Relaxed structures: Hf2ZrSn2Se10

Biaxial strain was applied to Hf2ZrSn2Se10 in the (0001) plane. Positive strain is tensile. Indices refer to the conventional cell of the ordered crystal (P-3m1). The atoms and the rest of the lattice relaxed, so that the only stress is the imposed one.

Hf2ZrSn2Se10 (P-3m1), relaxed in rev-vdW-DF2 (VASP):
{"group": "P-3m1", "cell": {"a": 3.79, "c": 30.827}, "sites": [["Hf", "2c", 0, 0, 0.3014], ["Se", "2d", "1/3", "2/3", 0.1532], ["Se", "2d", "1/3", "2/3", 0.3518], ["Se", "2d", "1/3", "2/3", 0.5514], ["Se", "2d", "1/3", "2/3", 0.7492], ["Se", "2d", "1/3", "2/3", 0.9521], ["Sn", "2c", 0, 0, 0.1006], ["Zr", "1b", 0, 0, 0.5]]}

Hf2ZrSn2Se10 (P-3m1), -2% biaxial strain in the (0001) plane, relaxed in HSE06+D3 (VASP):
{"group": "P-3m1", "cell": {"a": 3.699, "c": 32.037}, "sites": [["Hf", "2c", 0, 0, 0.3017], ["Se", "2d", "1/3", "2/3", 0.1512], ["Se", "2d", "1/3", "2/3", 0.3508], ["Se", "2d", "1/3", "2/3", 0.5499], ["Se", "2d", "1/3", "2/3", 0.7474], ["Se", "2d", "1/3", "2/3", 0.9487], ["Sn", "2c", 0, 0, 0.1013], ["Zr", "1b", 0, 0, 0.5]]}

Hf2ZrSn2Se10 (P-3m1), -2% biaxial strain in the (0001) plane, relaxed in rev-vdW-DF2 (VASP):
{"group": "P-3m1", "cell": {"a": 3.715, "c": 31.194}, "sites": [["Hf", "2c", 0, 0, 0.3021], ["Se", "2d", "1/3", "2/3", 0.1543], ["Se", "2d", "1/3", "2/3", 0.3531], ["Se", "2d", "1/3", "2/3", 0.5518], ["Se", "2d", "1/3", "2/3", 0.7489], ["Se", "2d", "1/3", "2/3", 0.9513], ["Sn", "2c", 0, 0, 0.1015], ["Zr", "1b", 0, 0, 0.5]]}

Hf2ZrSn2Se10 (P-3m1), -2% biaxial strain in the (0001) plane, relaxed in r2SCAN+D3(BJ) (VASP):
{"group": "P-3m1", "cell": {"a": 3.709, "c": 31.406}, "sites": [["Hf", "2c", 0, 0, 0.3019], ["Se", "2d", "1/3", "2/3", 0.1528], ["Se", "2d", "1/3", "2/3", 0.3519], ["Se", "2d", "1/3", "2/3", 0.551], ["Se", "2d", "1/3", "2/3", 0.7481], ["Se", "2d", "1/3", "2/3", 0.9499], ["Sn", "2c", 0, 0, 0.1015], ["Zr", "1b", 0, 0, 0.5]]}

Hf2ZrSn2Se10 (P-3m1), -1% biaxial strain in the (0001) plane, relaxed in HSE06+D3 (VASP):
{"group": "P-3m1", "cell": {"a": 3.737, "c": 31.89}, "sites": [["Hf", "2c", 0, 0, 0.301], ["Se", "2d", "1/3", "2/3", 0.1504], ["Se", "2d", "1/3", "2/3", 0.3498], ["Se", "2d", "1/3", "2/3", 0.5496], ["Se", "2d", "1/3", "2/3", 0.7478], ["Se", "2d", "1/3", "2/3", 0.9491], ["Sn", "2c", 0, 0, 0.1006], ["Zr", "1b", 0, 0, 0.5]]}

Hf2ZrSn2Se10 (P-3m1), -1% biaxial strain in the (0001) plane, relaxed in rev-vdW-DF2 (VASP):
{"group": "P-3m1", "cell": {"a": 3.753, "c": 31.012}, "sites": [["Hf", "2c", 0, 0, 0.3016], ["Se", "2d", "1/3", "2/3", 0.1537], ["Se", "2d", "1/3", "2/3", 0.3523], ["Se", "2d", "1/3", "2/3", 0.5516], ["Se", "2d", "1/3", "2/3", 0.7492], ["Se", "2d", "1/3", "2/3", 0.9517], ["Sn", "2c", 0, 0, 0.101], ["Zr", "1b", 0, 0, 0.5]]}

Hf2ZrSn2Se10 (P-3m1), -1% biaxial strain in the (0001) plane, relaxed in r2SCAN+D3(BJ) (VASP):
{"group": "P-3m1", "cell": {"a": 3.747, "c": 31.235}, "sites": [["Hf", "2c", 0, 0, 0.3015], ["Se", "2d", "1/3", "2/3", 0.1523], ["Se", "2d", "1/3", "2/3", 0.3512], ["Se", "2d", "1/3", "2/3", 0.5507], ["Se", "2d", "1/3", "2/3", 0.7482], ["Se", "2d", "1/3", "2/3", 0.9501], ["Sn", "2c", 0, 0, 0.1011], ["Zr", "1b", 0, 0, 0.5]]}

Hf2ZrSn2Se10 (P-3m1), +1% biaxial strain in the (0001) plane, relaxed in HSE06+D3 (VASP):
{"group": "P-3m1", "cell": {"a": 3.812, "c": 31.549}, "sites": [["Hf", "2c", 0, 0, 0.3005], ["Se", "2d", "1/3", "2/3", 0.1496], ["Se", "2d", "1/3", "2/3", 0.3488], ["Se", "2d", "1/3", "2/3", 0.5491], ["Se", "2d", "1/3", "2/3", 0.7478], ["Se", "2d", "1/3", "2/3", 0.9493], ["Sn", "2c", 0, 0, 0.1002], ["Zr", "1b", 0, 0, 0.5]]}

Hf2ZrSn2Se10 (P-3m1), +1% biaxial strain in the (0001) plane, relaxed in rev-vdW-DF2 (VASP):
{"group": "P-3m1", "cell": {"a": 3.828, "c": 30.632}, "sites": [["Hf", "2c", 0, 0, 0.3011], ["Se", "2d", "1/3", "2/3", 0.1528], ["Se", "2d", "1/3", "2/3", 0.3514], ["Se", "2d", "1/3", "2/3", 0.5511], ["Se", "2d", "1/3", "2/3", 0.7492], ["Se", "2d", "1/3", "2/3", 0.9524], ["Sn", "2c", 0, 0, 0.1002], ["Zr", "1b", 0, 0, 0.5]]}

Hf2ZrSn2Se10 (P-3m1), +1% biaxial strain in the (0001) plane, relaxed in r2SCAN+D3(BJ) (VASP):
{"group": "P-3m1", "cell": {"a": 3.822, "c": 30.877}, "sites": [["Hf", "2c", 0, 0, 0.3011], ["Se", "2d", "1/3", "2/3", 0.1516], ["Se", "2d", "1/3", "2/3", 0.3503], ["Se", "2d", "1/3", "2/3", 0.5502], ["Se", "2d", "1/3", "2/3", 0.7482], ["Se", "2d", "1/3", "2/3", 0.9504], ["Sn", "2c", 0, 0, 0.1006], ["Zr", "1b", 0, 0, 0.5]]}

Hf2ZrSn2Se10 (P-3m1), +2% biaxial strain in the (0001) plane, relaxed in HSE06+D3 (VASP):
{"group": "P-3m1", "cell": {"a": 3.85, "c": 31.421}, "sites": [["Hf", "2c", 0, 0, 0.3003], ["Se", "2d", "1/3", "2/3", 0.1491], ["Se", "2d", "1/3", "2/3", 0.3482], ["Se", "2d", "1/3", "2/3", 0.5487], ["Se", "2d", "1/3", "2/3", 0.7477], ["Se", "2d", "1/3", "2/3", 0.9494], ["Sn", "2c", 0, 0, 0.0998], ["Zr", "1b", 0, 0, 0.5]]}

Hf2ZrSn2Se10 (P-3m1), +2% biaxial strain in the (0001) plane, relaxed in rev-vdW-DF2 (VASP):
{"group": "P-3m1", "cell": {"a": 3.866, "c": 30.406}, "sites": [["Hf", "2c", 0, 0, 0.3007], ["Se", "2d", "1/3", "2/3", 0.1523], ["Se", "2d", "1/3", "2/3", 0.3507], ["Se", "2d", "1/3", "2/3", 0.5509], ["Se", "2d", "1/3", "2/3", 0.7495], ["Se", "2d", "1/3", "2/3", 0.9529], ["Sn", "2c", 0, 0, 0.0997], ["Zr", "1b", 0, 0, 0.5]]}

Hf2ZrSn2Se10 (P-3m1), +2% biaxial strain in the (0001) plane, relaxed in r2SCAN+D3(BJ) (VASP):
{"group": "P-3m1", "cell": {"a": 3.86, "c": 30.679}, "sites": [["Hf", "2c", 0, 0, 0.3009], ["Se", "2d", "1/3", "2/3", 0.1513], ["Se", "2d", "1/3", "2/3", 0.3499], ["Se", "2d", "1/3", "2/3", 0.55], ["Se", "2d", "1/3", "2/3", 0.7481], ["Se", "2d", "1/3", "2/3", 0.9506], ["Sn", "2c", 0, 0, 0.1004], ["Zr", "1b", 0, 0, 0.5]]}

Hf2ZrSn2Se10 (P-3m1), +2% biaxial strain in the (0001) plane, other dimensions held, relaxed in HSE06+D3 (VASP):
{"group": "P-3m1", "cell": {"a": 3.85, "c": 31.715}, "sites": [["Hf", "2c", 0, 0, 0.3007], ["Se", "2d", "1/3", "2/3", 0.1493], ["Se", "2d", "1/3", "2/3", 0.3482], ["Se", "2d", "1/3", "2/3", 0.5483], ["Se", "2d", "1/3", "2/3", 0.7468], ["Se", "2d", "1/3", "2/3", 0.9485], ["Sn", "2c", 0, 0, 0.1004], ["Zr", "1b", 0, 0, 0.5]]}

Hf2ZrSn2Se10 (P-3m1), +2% biaxial strain in the (0001) plane, other dimensions held, relaxed in rev-vdW-DF2 (VASP):
{"group": "P-3m1", "cell": {"a": 3.866, "c": 30.828}, "sites": [["Hf", "2c", 0, 0, 0.3009], ["Se", "2d", "1/3", "2/3", 0.1519], ["Se", "2d", "1/3", "2/3", 0.3504], ["Se", "2d", "1/3", "2/3", 0.5503], ["Se", "2d", "1/3", "2/3", 0.7486], ["Se", "2d", "1/3", "2/3", 0.952], ["Sn", "2c", 0, 0, 0.1], ["Zr", "1b", 0, 0, 0.5]]}

Hf2ZrSn2Se10 (P-3m1), +2% biaxial strain in the (0001) plane, other dimensions held, relaxed in r2SCAN+D3(BJ) (VASP):
{"group": "P-3m1", "cell": {"a": 3.86, "c": 31.059}, "sites": [["Hf", "2c", 0, 0, 0.3012], ["Se", "2d", "1/3", "2/3", 0.1511], ["Se", "2d", "1/3", "2/3", 0.3497], ["Se", "2d", "1/3", "2/3", 0.5494], ["Se", "2d", "1/3", "2/3", 0.7472], ["Se", "2d", "1/3", "2/3", 0.9497], ["Sn", "2c", 0, 0, 0.1007], ["Zr", "1b", 0, 0, 0.5]]}
